InHgF3 (Pm-3m)

This crystal was derived from InZnF3 (Pm-3m) by replacing Zn by Hg.

How was it computed?
HSE06: hybrid DFT (VASP), gave the structure
r2SCAN: meta-GGA DFT (VASP), relaxed for itself
PET-MAD-S 1.6: machine-learned potential, relaxed for itself

Computing times, on virtual CPUs of a shared Intel Xeon server
Method | k-points | One run
HSE06 (VASP) | 5×5×5 | not given
r2SCAN (VASP) | 6×6×6 | not given
mBJ (VASP) | 6×6×6 | not given
TASK (GPAW) | 6×6×6 | 53 s on 2 CPUs
DD-r2SCANH (VASP) | 4×4×4 | not given
G0W0@r2SCAN (VASP) | 4×4×4 | not given
evGW@r2SCAN (VASP) | 2×2×2 | not given
G0W0+BSE (VASP) | 7×7×7 | not given
PET-MAD-S 1.6 | n/a | under 1 s on 1 CPU
One run is the wall time to compute the 5-atom cell from scratch, at fixed geometry with those k-points, plus any analysis of its bands, orbitals and charges, which differs between methods. One run of DD-r2SCANH (VASP) leaves out the run for its permittivity. Semilocal runs correct the energies, forces and stresses of HSE06 (VASP) for a coarse k-mesh, and a single run's time leaves them out. The time of a method with +BSE in its name includes its semilocal bands and screening, but not the run whose gap it borrows.

A machine-learned potential finds that this structure, once disturbed, distorts and gains at least 132 meV per atom. Spin-orbit coupling is left out of the properties listed below, though the crystal holds Hg. A review of the runs doubts the band gap from DD-r2SCANH (VASP), as the step to a band edge, which was taken from another method's bands, may not hold here.

Where are the atoms?
data_InHgF3
_symmetry_space_group_name_H-M 'Pm-3m'
_symmetry_Int_Tables_number 221
_cell_length_a 4.565
_cell_length_b 4.565
_cell_length_c 4.565
_cell_angle_alpha 90
_cell_angle_beta 90
_cell_angle_gamma 90
loop_
_atom_site_label
_atom_site_fract_x
_atom_site_fract_y
_atom_site_fract_z
F1 0 0 0.5
Hg1 0 0 0
In1 0.5 0.5 0.5

What does the calculation predict?
Band gap (eV): HSE06 gives 3.41, r2SCAN gives 2.15
Formation energy (eV/atom): HSE06 gives −1.503, r2SCAN gives −1.589, PET-MAD-S 1.6 gives −1.604
Volume per atom (Å³): HSE06 gives 19.03, r2SCAN gives 18.69, PET-MAD-S 1.6 gives 18.56
Bulk modulus (GPa): PET-MAD-S 1.6 gives 61

In HSE06 the gap is indirect; the conduction edge is mainly Hg s. evGW@r2SCAN tends to overestimate gaps. The self-consistent evGW@r2SCAN in the program VASP gives a band gap of 4.35 eV. The hybrid DD-r2SCANH in the program VASP disagrees on the band gap, giving 4.36 eV. Excitons were added by the Bethe-Salpeter equation (G0W0+BSE, in VASP), on r2SCAN bands moved rigidly to the gap of G0W0@r2SCAN. In tests, such excitons' binding energies lay 10 to 90% above those of published calculations. The ions are held still. In a polar crystal their screening weakens the real binding, at times severalfold if it is well under 1 eV. The equation's k-mesh and limited bands can put its refractive index 5% off, or 10% near the absorption edge. Too narrow a borrowed gap puts the excitons too low by as much, and an index too high. In G0W0+BSE, the lowest direct exciton's binding energy is 0.63 eV, the lowest bright exciton's energy is 4.20 eV and the mean refractive index at 589 nm is 2.04. The binding energy counts from the smallest direct gap, and that exciton is bright.

What is known of its stability?
At 0 K, PBEsol in the program Quantum ESPRESSO finds it unstable, with imaginary vibration at the zone centre (down to 110i cm⁻¹).